Relaxed structures from a DFT study of Mo on Ta's site in LiTaO3 (R3c)

They can include metastable forms and reference structures, such as a clean host or a free molecule. Learned potentials proposed many of the starting structures, and made any amorphous part.

A periodic cell (Li16MoO48Ta15, charge +1), relaxed in r2SCAN:
80
Lattice="5.1374 -8.8982 0 -5.1374 -8.8982 0 -5.1374 -2.9661 -9.201" pbc="T T T"
Li -2.586 -16.313 -9.158
Li -5.125 -11.881 -9.155
Li 0.003 -11.86 -9.167
Li -2.553 -7.399 -9.158
Ta -5.137 -14.83 -8.489
Ta -7.722 -10.392 -8.476
Ta -2.555 -10.393 -8.478
Ta -5.138 -5.917 -8.478
O -4.214 -19.524 -7.495
O -4.126 -16.145 -7.522
O -6.78 -15.045 -7.526
O -1.64 -15.025 -7.51
O -4.496 -13.295 -7.527
O -6.712 -11.706 -7.51
O -1.53 -11.684 -7.49
O -4.203 -10.593 -7.518
O -7.066 -8.854 -7.523
O -1.914 -8.858 -7.515
O -4.133 -7.242 -7.516
O -4.527 -4.379 -7.492
Li -5.121 -17.789 -6.888
Li -2.581 -13.341 -6.892
Li -5.135 -8.899 -6.858
Li -2.572 -4.465 -6.896
Ta -2.559 -16.32 -6.193
Ta -5.14 -11.859 -6.191
Ta -2.571 -7.426 -6.193
Mo 0.002 -11.865 -6.148
O -0.954 -13.12 -5.252
O -0.606 -10.406 -5.257
O -3.584 -17.637 -5.231
O -3.183 -14.769 -5.224
O -6.155 -13.175 -5.217
O -3.485 -12.082 -5.224
O -5.776 -10.33 -5.226
O -3.57 -8.737 -5.223
O -6.059 -7.622 -5.219
O -0.92 -7.645 -5.221
O -3.199 -5.87 -5.234
O -3.571 -3.166 -5.25
Li -5.133 -14.83 -4.606
Li -5.117 -5.957 -4.552
Li -2.599 -10.381 -4.544
Li 2.584 -10.353 -4.55
Ta -2.625 -13.353 -3.857
Ta -5.136 -8.899 -3.879
Ta 0.024 -8.849 -3.86
Ta -2.536 -4.497 -3.86
O -1.646 -18.004 -2.924
O -1.557 -14.655 -2.943
O 0.925 -13.552 -2.94
O -4.232 -13.544 -2.901
O -1.916 -11.818 -2.944
O -4.128 -10.224 -2.924
O 1.004 -10.221 -2.94
O -1.635 -9.119 -2.948
O -4.487 -7.364 -2.927
O 0.663 -7.358 -2.904
O -1.563 -5.791 -2.899
O -1.938 -2.918 -2.949
Li -2.536 -16.313 -2.261
Li 0.003 -11.864 -2.27
Li -2.581 -7.442 -2.263
Li -0.015 -2.939 -2.265
Ta 0.002 -14.827 -1.588
Ta -2.562 -10.389 -1.589
Ta 2.565 -10.386 -1.589
Ta 0.001 -5.934 -1.522
O -1.005 -16.15 -0.629
O -0.641 -13.297 -0.631
O -3.57 -11.696 -0.612
O 1.568 -11.707 -0.629
O -0.919 -10.587 -0.626
O 1.935 -8.854 -0.615
O -3.197 -8.848 -0.633
O -0.991 -7.264 -0.599
O -3.498 -6.143 -0.61
O 1.652 -6.124 -0.598
O -0.656 -4.403 -0.602
O -0.922 -1.693 -0.626

A periodic cell (Li16MoO48Ta15, charge -1, atomic moments summing to 1.9 μB), relaxed in r2SCAN:
80
Lattice="5.1374 -8.8982 0 -5.1374 -8.8982 0 -5.1374 -2.9661 -9.201" pbc="T T T"
Li -5.134 -11.851 -9.184
Li -7.682 -7.413 -9.172
Li -2.57 -7.422 -9.176
Li 0.006 -11.872 -9.128
Ta -5.137 -14.832 -8.479
Ta -7.707 -10.384 -8.491
Ta -2.565 -10.38 -8.479
Ta -5.128 -5.944 -8.49
O -4.202 -19.495 -7.531
O -4.143 -16.157 -7.514
O -6.785 -15.028 -7.522
O -1.655 -15.047 -7.527
O -4.481 -13.302 -7.521
O -6.697 -11.702 -7.521
O -1.571 -11.674 -7.511
O -4.218 -10.585 -7.523
O -7.062 -8.849 -7.517
O -1.909 -8.839 -7.528
O -4.127 -7.287 -7.525
O -4.476 -4.473 -7.529
Li -2.523 -13.339 -6.877
Li -5.14 -8.901 -6.877
Li -2.587 -4.436 -6.854
Li -0.001 -8.937 -6.842
Ta -2.564 -16.312 -6.187
Ta -5.135 -11.869 -6.184
Mo 0.028 -11.887 -6.223
Ta -2.571 -7.42 -6.185
O -3.56 -17.622 -5.211
O -3.215 -14.777 -5.224
O -6.129 -13.189 -5.222
O -1.029 -13.17 -5.194
O -3.501 -12.059 -5.21
O -5.781 -10.328 -5.225
O -3.567 -8.744 -5.217
O -6.055 -7.614 -5.217
O -0.926 -7.604 -5.214
O -3.212 -5.893 -5.224
O -3.46 -3.172 -5.198
O -0.641 -10.295 -5.144
Li 0.009 -14.805 -4.602
Li -2.55 -10.39 -4.569
Li 2.554 -10.368 -4.568
Li 0.006 -5.935 -4.541
Ta -2.543 -13.344 -3.903
Ta -5.136 -8.897 -3.883
Ta -0.034 -8.945 -3.915
Ta -2.586 -4.421 -3.904
O -1.639 -17.994 -2.914
O -1.565 -14.675 -2.914
O 0.916 -13.551 -2.923
O -4.213 -13.549 -2.925
O -1.935 -11.815 -2.899
O -4.142 -10.22 -2.914
O 1.016 -10.208 -2.891
O -1.666 -9.091 -2.891
O -4.485 -7.368 -2.92
O 0.64 -7.365 -2.924
O -1.572 -5.759 -2.931
O -1.908 -2.911 -2.912
Li -0.001 -11.856 -2.287
Li -2.553 -7.396 -2.268
Li 2.542 -7.416 -2.278
Li 0.01 -2.98 -2.269
Ta 0.001 -14.837 -1.587
Ta -2.566 -10.378 -1.584
Ta 2.572 -10.387 -1.582
Ta 0.006 -5.946 -1.62
O -0.99 -16.155 -0.614
O -0.639 -13.297 -0.625
O -3.569 -11.714 -0.622
O 1.569 -11.706 -0.614
O -0.922 -10.583 -0.611
O -3.226 -8.853 -0.617
O 1.938 -8.849 -0.613
O -1.011 -7.259 -0.624
O -3.49 -6.13 -0.618
O 1.648 -6.139 -0.623
O -0.648 -4.419 -0.634
O -0.918 -1.691 -0.616

A periodic cell (Li16MoO48Ta15, charge -3), relaxed in r2SCAN:
80
Lattice="5.1374 -8.8982 0 -5.1374 -8.8982 0 -5.1374 -2.9661 -9.201" pbc="T T T"
Li -7.677 -7.418 -9.17
Li -2.593 -7.431 -9.187
Li 0.008 -11.881 -9.096
Ta -5.146 -14.837 -8.491
Ta -7.709 -10.398 -8.52
Ta -2.582 -10.384 -8.498
Ta -5.124 -5.947 -8.527
O -4.186 -19.502 -7.538
O -4.163 -16.175 -7.521
O -6.794 -15.021 -7.521
O -1.683 -15.044 -7.529
O -4.481 -13.32 -7.508
O -6.705 -11.728 -7.523
O -1.606 -11.664 -7.491
O -4.244 -10.591 -7.522
O -7.069 -8.859 -7.499
O -1.904 -8.853 -7.519
O -4.123 -7.313 -7.533
O -4.558 -4.496 -7.486
Li -2.51 -13.338 -6.859
Li -5.148 -8.898 -6.909
Li -2.647 -4.42 -6.85
Li 0.007 -8.971 -6.837
Mo 0.011 -11.879 -6.271
Ta -2.551 -16.31 -6.223
Ta -5.147 -11.87 -6.199
Ta -2.583 -7.426 -6.204
O -3.554 -17.614 -5.201
O -3.242 -14.794 -5.225
O -6.129 -13.203 -5.22
O -3.519 -12.055 -5.207
O -5.807 -10.34 -5.214
O -3.568 -8.763 -5.215
O -6.046 -7.609 -5.22
O -0.931 -7.598 -5.23
O -3.23 -5.921 -5.214
O -3.458 -3.22 -5.21
O -1.043 -13.145 -5.145
O -0.603 -10.318 -5.14
Li 0.001 -14.782 -4.604
Li -2.522 -10.41 -4.575
Li 2.51 -10.387 -4.606
Li -0.006 -5.932 -4.524
Ta -0.037 -8.936 -3.956
Ta -2.532 -13.377 -3.941
Ta -5.145 -8.904 -3.896
Ta -2.595 -4.406 -3.931
O -1.642 -17.982 -2.909
O -1.568 -14.708 -2.906
O 0.908 -13.556 -2.911
O -4.244 -13.544 -2.926
O -1.967 -11.839 -2.876
O -4.162 -10.227 -2.914
O 1.017 -10.221 -2.901
O -1.684 -9.096 -2.909
O -4.484 -7.386 -2.91
O 0.643 -7.384 -2.895
O -1.578 -5.797 -2.949
O -1.901 -2.921 -2.896
Li -0.014 -11.856 -2.328
Li -2.536 -7.401 -2.266
Li 2.52 -7.412 -2.262
Li 0.013 -2.994 -2.257
Ta 0.002 -5.933 -1.656
Ta -0.005 -14.841 -1.599
Ta -2.552 -10.38 -1.622
Ta 2.559 -10.399 -1.608
O -0.984 -16.164 -0.605
O -0.656 -13.314 -0.612
O -3.564 -11.697 -0.596
O 1.561 -11.716 -0.609
O -0.913 -10.589 -0.618
O -3.236 -8.862 -0.618
O 1.932 -8.862 -0.605
O -1.003 -7.266 -0.627
O -3.49 -6.126 -0.626
O 1.654 -6.136 -0.636
O -0.673 -4.437 -0.618
O -0.923 -1.688 -0.625
Li -0.007 -8.873 -0.006

A periodic cell (Li16MoO48Ta15, charge -3, atomic moments summing to 3.6 μB), relaxed in r2SCAN:
80
Lattice="5.1374 -8.8982 0 -5.1374 -8.8982 0 -5.1374 -2.9661 -9.201" pbc="T T T"
Li -5.137 -11.84 -9.183
Li -7.679 -7.398 -9.192
Li -2.571 -7.439 -9.177
Li -0.001 -11.846 -9.107
Ta -5.124 -14.852 -8.513
Ta -7.696 -10.37 -8.498
Ta -2.569 -10.402 -8.52
Ta -5.126 -5.941 -8.502
O -4.176 -19.438 -7.549
O -4.139 -16.174 -7.516
O -6.793 -15.018 -7.512
O -1.656 -15.041 -7.523
O -4.505 -13.32 -7.487
O -6.704 -11.706 -7.521
O -1.628 -11.715 -7.549
O -4.244 -10.572 -7.518
O -1.942 -8.861 -7.492
O -7.033 -8.838 -7.514
O -4.135 -7.282 -7.524
O -4.471 -4.468 -7.537
Li -2.527 -13.339 -6.865
Li -5.12 -8.898 -6.892
Li -0.019 -8.947 -6.856
Li -2.593 -4.407 -6.828
Mo 0.001 -11.867 -6.266
Ta -2.569 -16.314 -6.189
Ta -5.109 -11.866 -6.214
Ta -2.543 -7.398 -6.214
O -3.553 -17.637 -5.211
O -3.241 -14.802 -5.217
O -6.103 -13.181 -5.189
O -1.047 -13.24 -5.156
O -3.488 -12.053 -5.204
O -5.796 -10.334 -5.21
O -0.661 -10.271 -5.155
O -3.563 -8.72 -5.191
O -6.058 -7.606 -5.213
O -0.91 -7.589 -5.213
O -3.228 -5.897 -5.207
O -3.414 -3.18 -5.167
Li 0.023 -14.802 -4.58
Li -2.549 -10.385 -4.594
Li 2.552 -10.385 -4.589
Li -0.004 -5.912 -4.529
Ta -2.509 -13.361 -3.921
Ta -5.124 -8.919 -3.917
Ta -0.036 -8.937 -3.921
Ta -2.577 -4.408 -3.947
O -1.649 -17.987 -2.909
O -1.583 -14.695 -2.882
O 0.913 -13.555 -2.902
O -4.223 -13.549 -2.927
O -1.925 -11.815 -2.896
O -4.142 -10.236 -2.91
O 1.007 -10.217 -2.904
O -1.667 -9.085 -2.884
O -4.51 -7.393 -2.883
O 0.66 -7.372 -2.92
O -1.559 -5.792 -2.932
O -1.919 -2.934 -2.854
Li 0.016 -11.865 -2.311
Li -2.553 -7.384 -2.275
Li 2.545 -7.412 -2.253
Li 0.005 -2.994 -2.283
Ta 0.022 -14.832 -1.614
Ta -2.567 -10.379 -1.591
Ta 2.595 -10.37 -1.616
Ta 0.001 -5.933 -1.649
O -0.989 -16.14 -0.584
O -0.655 -13.303 -0.603
O -3.562 -11.72 -0.621
O 1.573 -11.68 -0.584
O -0.925 -10.577 -0.609
O -3.224 -8.859 -0.609
O 1.901 -8.846 -0.621
O -0.993 -7.264 -0.634
O -3.468 -6.123 -0.624
O 1.641 -6.125 -0.632
O -0.655 -4.414 -0.629
O -0.907 -1.679 -0.61

A periodic cell (Li16MoO48Ta15, charge -2, atomic moments summing to 2.8 μB), relaxed in r2SCAN:
80
Lattice="5.1374 -8.8982 0 -5.1374 -8.8982 0 -5.1374 -2.9661 -9.201" pbc="T T T"
Li -5.142 -11.839 -9.189
Li -7.674 -7.415 -9.177
Li -2.578 -7.434 -9.183
Li 0.004 -11.86 -9.104
Ta -5.139 -14.831 -8.477
Ta -7.696 -10.375 -8.499
Ta -2.583 -10.382 -8.491
Ta -5.126 -5.945 -8.499
O -4.173 -19.441 -7.549
O -4.147 -16.16 -7.514
O -6.785 -15.022 -7.518
O -1.655 -15.043 -7.524
O -4.475 -13.303 -7.522
O -6.694 -11.708 -7.521
O -1.629 -11.693 -7.544
O -4.237 -10.577 -7.521
O -7.044 -8.834 -7.521
O -1.915 -8.841 -7.527
O -4.127 -7.284 -7.521
O -4.478 -4.468 -7.538
Li -2.515 -13.339 -6.853
Li -5.138 -8.898 -6.888
Li -0.007 -8.942 -6.849
Li -2.604 -4.414 -6.834
Mo 0.003 -11.866 -6.266
Ta -2.565 -16.313 -6.188
Ta -5.134 -11.871 -6.184
Ta -2.569 -7.416 -6.184
O -3.555 -17.632 -5.212
O -3.239 -14.8 -5.22
O -6.109 -13.201 -5.219
O -1.052 -13.231 -5.157
O -3.504 -12.056 -5.206
O -5.784 -10.329 -5.221
O -0.656 -10.273 -5.154
O -3.564 -8.745 -5.214
O -6.053 -7.612 -5.213
O -0.924 -7.594 -5.216
O -3.213 -5.898 -5.219
O -3.413 -3.189 -5.164
Li 0.015 -14.799 -4.588
Li -2.545 -10.402 -4.58
Li 2.545 -10.384 -4.587
Li -0.001 -5.931 -4.519
Ta -2.511 -13.366 -3.921
Ta -5.138 -8.899 -3.881
Ta -0.035 -8.941 -3.92
Ta -2.587 -4.392 -3.914
O -1.641 -17.989 -2.913
O -1.572 -14.697 -2.882
O -4.222 -13.55 -2.927
O 0.923 -13.56 -2.905
O -1.937 -11.813 -2.9
O -4.148 -10.221 -2.908
O 1.016 -10.218 -2.9
O -1.665 -9.088 -2.885
O -4.479 -7.375 -2.916
O 0.652 -7.368 -2.925
O -1.561 -5.779 -2.935
O -1.891 -2.91 -2.885
Li -0.001 -11.865 -2.308
Li -2.539 -7.384 -2.266
Li 2.532 -7.412 -2.261
Li 0.02 -2.994 -2.267
Ta 0 -14.838 -1.584
Ta -2.563 -10.377 -1.589
Ta 2.571 -10.386 -1.585
Ta 0.003 -5.931 -1.649
O -0.987 -16.159 -0.61
O -0.64 -13.298 -0.616
O -3.566 -11.713 -0.622
O 1.571 -11.705 -0.609
O -0.919 -10.584 -0.61
O -3.222 -8.856 -0.612
O 1.921 -8.847 -0.63
O -0.997 -7.258 -0.637
O -3.481 -6.125 -0.625
O 1.646 -6.133 -0.632
O -0.652 -4.411 -0.632
O -0.921 -1.68 -0.609

A periodic cell (Li16MoO48Ta15, atomic moments summing to 0.9 μB), relaxed in r2SCAN:
80
Lattice="5.1374 -8.8982 0 -5.1374 -8.8982 0 -5.1374 -2.9661 -9.201" pbc="T T T"
Li -2.557 -16.316 -9.161
Li -5.131 -11.865 -9.171
Li -2.558 -7.408 -9.172
Li 0.015 -11.876 -9.138
Ta -5.132 -14.836 -8.483
Ta -7.708 -10.379 -8.487
Ta -2.55 -10.389 -8.474
Ta -5.139 -5.943 -8.486
O -4.205 -19.478 -7.518
O -4.136 -16.157 -7.517
O -6.782 -15.043 -7.528
O -1.658 -15.044 -7.529
O -4.488 -13.304 -7.519
O -6.707 -11.703 -7.515
O -1.52 -11.687 -7.497
O -4.199 -10.599 -7.518
O -1.916 -8.853 -7.516
O -7.055 -8.848 -7.52
O -4.129 -7.267 -7.523
O -4.519 -4.43 -7.504
Li -2.538 -13.344 -6.868
Li -5.135 -8.903 -6.871
Li 0.011 -8.904 -6.853
Li -2.583 -4.458 -6.901
Ta -2.559 -16.319 -6.188
Ta -5.141 -11.868 -6.185
Mo 0.037 -11.853 -6.187
Ta -2.569 -7.422 -6.189
O -3.569 -17.632 -5.218
O -3.204 -14.781 -5.224
O -6.163 -13.182 -5.221
O -1.019 -13.148 -5.199
O -3.51 -12.075 -5.206
O -5.778 -10.329 -5.229
O -0.654 -10.33 -5.205
O -3.568 -8.737 -5.219
O -6.054 -7.617 -5.216
O -0.927 -7.614 -5.215
O -3.21 -5.869 -5.238
O -3.562 -3.164 -5.245
Li -5.111 -14.831 -4.571
Li 0.002 -14.81 -4.593
Li -2.569 -10.395 -4.553
Li 2.582 -10.35 -4.548
Ta -2.554 -13.348 -3.893
Ta -5.132 -8.898 -3.882
Ta -0.014 -8.919 -3.902
Ta -2.55 -4.497 -3.863
O -1.937 -2.922 -2.951
O -1.644 -18.007 -2.923
O -1.557 -14.676 -2.922
O -4.219 -13.569 -2.919
O 0.92 -13.554 -2.936
O -1.937 -11.82 -2.9
O -4.136 -10.221 -2.916
O 1.008 -10.223 -2.925
O -1.654 -9.108 -2.912
O -4.481 -7.37 -2.92
O 0.635 -7.379 -2.918
O -1.575 -5.789 -2.905
Li -0.003 -11.867 -2.283
Li 2.569 -7.425 -2.282
Li 0.007 -2.974 -2.279
Li -2.564 -7.438 -2.244
Ta 0.002 -14.838 -1.586
Ta -2.564 -10.387 -1.581
Ta 2.571 -10.393 -1.586
Ta 0.032 -5.948 -1.575
O -0.989 -16.159 -0.614
O -0.637 -13.302 -0.628
O -3.573 -11.702 -0.606
O 1.569 -11.711 -0.624
O -0.919 -10.587 -0.614
O 1.944 -8.858 -0.613
O -3.212 -8.849 -0.62
O -0.992 -7.262 -0.613
O -3.485 -6.136 -0.622
O 1.668 -6.145 -0.608
O -0.644 -4.419 -0.626
O -0.92 -1.701 -0.626

A periodic cell (Li38MoO114Ta37, charge +1), relaxed in r2SCAN:
190
Lattice="7.706 10.3812 4.6005 12.8434 -1.483 -4.6005 -5.1374 11.8642 -4.6005" pbc="T T T"
Li 7.705 10.382 -9.155
O 8.323 8.966 -7.498
O 6.169 10.554 -7.497
O 8.622 11.625 -7.499
Li 5.126 8.906 -6.893
Li 10.268 8.884 -6.894
Li 7.718 13.349 -6.89
Ta 10.275 5.928 -6.179
Ta 2.565 10.38 -6.179
Mo 7.705 10.38 -6.159
Ta 10.276 14.831 -6.179
O 6.764 9.114 -5.262
O 9.274 10.2 -5.264
O 7.079 11.831 -5.264
O 12.196 3.016 -5.217
O 9.273 4.614 -5.213
O 6.793 5.726 -5.215
O 11.92 5.73 -5.214
O 4.519 7.481 -5.222
O 9.629 7.485 -5.235
O 1.57 9.057 -5.212
O 11.812 9.072 -5.219
O -0.919 10.176 -5.216
O 4.234 10.166 -5.234
O 1.928 11.908 -5.215
O 12.194 11.92 -5.216
O 4.13 13.499 -5.214
O 9.254 13.495 -5.234
O 6.787 14.592 -5.221
O 11.916 14.623 -5.215
O 9.628 16.358 -5.214
O 11.84 17.953 -5.214
Li 10.273 2.964 -4.563
Li 2.567 7.409 -4.567
Li 12.848 7.416 -4.567
Li -0.001 11.865 -4.562
Li 7.701 16.315 -4.567
Li 12.844 16.311 -4.563
Li 7.729 7.388 -4.546
Li 5.101 11.857 -4.544
Li 10.285 11.897 -4.545
Ta 10.279 -0.001 -3.877
Ta 7.703 4.442 -3.872
Ta 12.829 4.446 -3.868
Ta 0.003 8.909 -3.867
Ta 5.084 8.898 -3.856
Ta 10.298 8.853 -3.856
Ta -2.574 13.341 -3.877
Ta 12.847 13.348 -3.872
Ta 2.562 13.35 -3.873
Ta 7.73 13.39 -3.857
Ta 10.28 17.786 -3.867
Ta 15.407 17.801 -3.877
O 8.635 -0.213 -2.914
O 5.775 1.53 -2.92
O 10.927 1.524 -2.912
O 3.568 3.128 -2.915
O 8.71 3.119 -2.914
O 13.841 3.128 -2.916
O 6.057 4.24 -2.916
O 11.189 4.238 -2.91
O 3.21 5.991 -2.924
O 8.35 5.98 -2.922
O 13.482 5.98 -2.914
O 1.002 7.579 -2.912
O 6.145 7.591 -2.944
O 11.263 7.557 -2.906
O -1.646 8.694 -2.917
O 3.478 8.711 -2.907
O 8.617 8.696 -2.947
O 13.754 8.685 -2.923
O 0.641 10.436 -2.911
O 5.788 10.434 -2.947
O 10.901 10.427 -2.946
O 16.055 10.427 -2.917
O -1.578 12.02 -2.91
O 3.57 12.024 -2.92
O 8.709 12.015 -2.946
O 13.847 12.026 -2.914
O 0.912 13.142 -2.915
O 6.067 13.127 -2.945
O 11.194 13.142 -2.921
O 16.335 13.136 -2.919
O -1.936 14.873 -2.915
O 3.21 14.879 -2.916
O 8.37 14.877 -2.908
O 13.491 14.884 -2.916
O 1.003 16.479 -2.918
O 6.149 16.469 -2.921
O 11.283 16.472 -2.909
O 16.414 16.485 -2.913
O 3.49 17.591 -2.917
O 8.628 17.587 -2.913
O 13.764 17.601 -2.911
O 10.917 19.323 -2.918
Li 7.701 1.475 -2.262
Li -0.006 5.93 -2.261
Li 5.136 5.936 -2.269
Li 15.412 5.928 -2.261
Li 7.704 10.38 -2.267
Li 12.837 10.378 -2.269
Li -0.006 14.835 -2.262
Li 5.139 14.826 -2.269
Li 15.417 14.829 -2.262
Li 7.706 19.282 -2.261
Li 10.266 5.913 -2.245
Li 2.555 10.395 -2.245
Li 10.291 14.832 -2.245
Ta -0.005 2.966 -1.576
Ta 5.132 2.965 -1.573
Ta 10.265 2.955 -1.575
Ta 2.551 7.397 -1.558
Ta 7.705 7.418 -1.579
Ta 12.865 7.408 -1.558
Ta 17.981 7.41 -1.576
Ta -0.006 11.876 -1.574
Ta 5.139 11.861 -1.579
Ta 10.271 11.861 -1.579
Ta 15.413 11.86 -1.573
Ta 2.57 16.315 -1.573
Ta 7.698 16.335 -1.558
Ta 12.855 16.31 -1.574
Ta 5.139 20.764 -1.576
O 1.92 0.048 -0.617
O 4.128 1.643 -0.61
O 1.637 2.755 -0.608
O 6.781 2.756 -0.617
O 4.49 4.497 -0.617
O 9.637 4.49 -0.614
O 1.563 6.082 -0.61
O 6.697 6.099 -0.628
O 11.843 6.094 -0.613
O 4.212 7.211 -0.621
O 9.352 7.206 -0.623
O 14.5 7.211 -0.611
O 1.924 8.943 -0.615
O 7.062 8.948 -0.626
O 12.199 8.942 -0.622
O 17.346 8.94 -0.608
O 4.133 10.543 -0.622
O 9.27 10.54 -0.624
O 14.411 10.539 -0.615
O 19.548 10.538 -0.615
O 11.919 11.649 -0.629
O 1.637 11.655 -0.614
O 6.786 11.656 -0.626
O 17.062 11.652 -0.611
O 4.502 13.397 -0.63
O 9.633 13.396 -0.624
O 14.772 13.394 -0.618
O 1.564 14.994 -0.616
O 6.706 14.992 -0.62
O 11.843 15 -0.612
O 4.216 16.109 -0.616
O 9.35 16.108 -0.615
O 1.928 17.85 -0.612
O 7.054 17.852 -0.612
O 4.135 19.451 -0.606
O 1.649 20.56 -0.616
Li 2.565 4.439 0.043
Li 7.704 4.451 0.036
Li 5.137 8.898 0.039
Li 10.273 8.896 0.039
Li 15.42 8.898 0.043
Li 2.571 13.346 0.036
Li 7.707 13.345 0.039
Li 12.841 13.344 0.036
Li 5.131 17.802 0.044
Ta 5.135 5.931 0.723
Ta 10.274 5.931 0.728
Ta 2.565 10.379 0.728
Ta 7.704 10.38 0.725
Ta 12.842 10.38 0.723
Ta 5.135 14.83 0.723
Ta 10.272 14.831 0.728
O 3.487 5.721 1.684
O 5.779 7.463 1.681
O 10.917 7.461 1.686
O 3.568 9.06 1.688
O 8.71 9.06 1.681
O 13.849 9.06 1.685
O 6.056 10.171 1.68
O 11.195 10.174 1.681
O 8.347 11.915 1.679
O 6.138 13.508 1.683
O 8.627 14.625 1.686
O 5.777 16.365 1.683
Li 7.706 7.417 2.336
Li 5.137 11.86 2.337
Li 10.269 11.863 2.337

A periodic cell (Li38MoO114Ta37, charge -1, atomic moments summing to 1.8 μB), relaxed in r2SCAN:
190
Lattice="7.706 10.3812 4.6005 12.8434 -1.483 -4.6005 -5.1374 11.8642 -4.6005" pbc="T T T"
Li 7.712 10.37 -9.134
O 8.379 8.887 -7.528
O 6.138 10.561 -7.51
O 8.629 11.65 -7.531
Li 5.173 8.904 -6.869
Li 10.26 8.905 -6.851
Li 7.698 13.311 -6.836
Ta 10.271 5.93 -6.18
Ta 2.571 10.38 -6.18
Mo 7.731 10.359 -6.216
Ta 10.27 14.826 -6.174
O 12.202 3.012 -5.223
O 9.272 4.604 -5.219
O 6.783 5.727 -5.225
O 11.923 5.721 -5.224
O 4.489 7.461 -5.223
O 9.631 7.454 -5.217
O 1.567 9.06 -5.223
O 6.682 9.071 -5.206
O 11.847 9.056 -5.222
O -0.924 10.173 -5.225
O 4.206 10.182 -5.211
O 9.371 10.184 -5.192
O 1.923 11.915 -5.226
O 12.197 11.908 -5.224
O 4.137 13.51 -5.223
O 9.282 13.521 -5.204
O 6.781 14.649 -5.214
O 11.927 14.625 -5.225
O 9.634 16.369 -5.227
O 11.843 17.959 -5.222
O 7.058 11.952 -5.148
Li 10.277 2.965 -4.561
Li 2.573 7.42 -4.561
Li 7.707 7.433 -4.595
Li 12.835 7.414 -4.563
Li -0.002 11.859 -4.565
Li 5.157 11.857 -4.573
Li 10.259 11.872 -4.56
Li 7.713 16.308 -4.554
Li 12.844 16.314 -4.564
Ta 10.28 -0.005 -3.869
Ta 12.85 4.449 -3.883
Ta 7.705 4.451 -3.88
Ta -0.008 8.88 -3.89
Ta 5.164 8.903 -3.893
Ta 10.258 8.932 -3.897
Ta -2.576 13.348 -3.876
Ta 2.571 13.343 -3.882
Ta 7.666 13.297 -3.905
Ta 12.841 13.344 -3.881
Ta 10.268 17.805 -3.883
Ta 15.426 17.788 -3.874
O 8.622 -0.202 -2.924
O 5.786 1.532 -2.92
O 10.92 1.541 -2.923
O 3.573 3.125 -2.92
O 8.705 3.129 -2.921
O 13.843 3.122 -2.918
O 6.057 4.245 -2.922
O 11.196 4.248 -2.927
O 3.217 5.978 -2.918
O 8.351 5.982 -2.923
O 13.49 5.981 -2.925
O 1.001 7.571 -2.921
O 6.14 7.571 -2.916
O 11.281 7.587 -2.925
O -1.653 8.687 -2.924
O 3.487 8.688 -2.925
O 8.622 8.695 -2.922
O 13.766 8.697 -2.919
O 0.638 10.423 -2.929
O 5.773 10.429 -2.9
O 10.932 10.434 -2.903
O 16.055 10.43 -2.919
O -1.567 12.026 -2.92
O 3.565 12.023 -2.916
O 8.716 12.039 -2.891
O 13.846 12.023 -2.922
O 0.92 13.142 -2.926
O 11.199 13.144 -2.917
O 16.329 13.144 -2.917
O 6.037 13.16 -2.886
O -1.924 14.882 -2.921
O 3.215 14.876 -2.928
O 8.34 14.895 -2.92
O 13.487 14.874 -2.924
O 16.419 16.44 -2.927
O 1 16.467 -2.927
O 6.129 16.481 -2.913
O 11.272 16.476 -2.924
O 3.485 17.588 -2.927
O 8.626 17.6 -2.923
O 13.763 17.582 -2.927
O 10.927 19.332 -2.924
Li 7.707 1.485 -2.264
Li 0.003 5.93 -2.262
Li 5.138 5.932 -2.263
Li 10.277 5.942 -2.276
Li 15.41 5.933 -2.263
Li 2.568 10.373 -2.272
Li 7.704 10.388 -2.282
Li 12.846 10.383 -2.258
Li -0.003 14.827 -2.266
Li 5.13 14.836 -2.253
Li 10.26 14.828 -2.276
Li 15.406 14.824 -2.263
Li 7.702 19.275 -2.263
Ta 0 2.963 -1.578
Ta 5.137 2.962 -1.578
Ta 10.281 2.971 -1.579
Ta 2.579 7.427 -1.589
Ta 7.706 7.416 -1.583
Ta 12.827 7.419 -1.591
Ta 17.986 7.414 -1.576
Ta 0.001 11.858 -1.585
Ta 5.136 11.87 -1.576
Ta 10.274 11.864 -1.578
Ta 15.416 11.865 -1.575
Ta 2.565 16.31 -1.58
Ta 7.719 16.278 -1.6
Ta 12.84 16.317 -1.585
Ta 5.134 20.757 -1.58
O 1.923 0.043 -0.625
O 4.136 1.639 -0.624
O 1.652 2.76 -0.624
O 6.786 2.761 -0.623
O 4.494 4.499 -0.624
O 9.624 4.505 -0.628
O 1.569 6.097 -0.622
O 6.705 6.092 -0.621
O 11.84 6.09 -0.623
O 4.22 7.211 -0.62
O 9.354 7.213 -0.625
O 14.486 7.211 -0.625
O 1.921 8.948 -0.621
O 7.062 8.947 -0.62
O 12.199 8.95 -0.618
O 17.34 8.948 -0.62
O 4.131 10.542 -0.614
O 9.275 10.541 -0.612
O 14.41 10.541 -0.619
O 19.55 10.54 -0.616
O 1.649 11.659 -0.623
O 6.782 11.659 -0.613
O 11.928 11.663 -0.613
O 17.06 11.665 -0.623
O 4.481 13.392 -0.605
O 9.636 13.397 -0.612
O 14.764 13.397 -0.622
O 1.566 14.982 -0.624
O 6.701 14.988 -0.611
O 11.842 14.99 -0.622
O 4.216 16.1 -0.624
O 9.36 16.109 -0.616
O 1.914 17.831 -0.635
O 7.072 17.839 -0.629
O 4.136 19.421 -0.635
O 1.65 20.55 -0.622
Li 7.705 4.448 0.034
Li 2.57 4.452 0.036
Li 5.137 8.899 0.036
Li 10.275 8.897 0.035
Li 15.411 8.898 0.033
Li 2.564 13.345 0.042
Li 7.709 13.346 0.035
Li 12.844 13.349 0.037
Li 5.147 17.783 0.028
Ta 5.135 5.931 0.722
Ta 10.272 5.931 0.718
Ta 2.57 10.38 0.721
Ta 7.705 10.38 0.72
Ta 12.841 10.383 0.722
Ta 5.136 14.828 0.724
Ta 10.276 14.831 0.72
O 3.49 5.729 1.676
O 5.783 7.464 1.676
O 10.919 7.467 1.669
O 3.572 9.058 1.681
O 8.704 9.055 1.68
O 13.843 9.057 1.679
O 6.057 10.177 1.68
O 11.193 10.175 1.679
O 8.353 11.91 1.68
O 6.139 13.503 1.684
O 8.627 14.622 1.68
O 5.788 16.354 1.681
Li 7.703 7.408 2.338
Li 5.134 11.863 2.343
Li 10.276 11.863 2.337
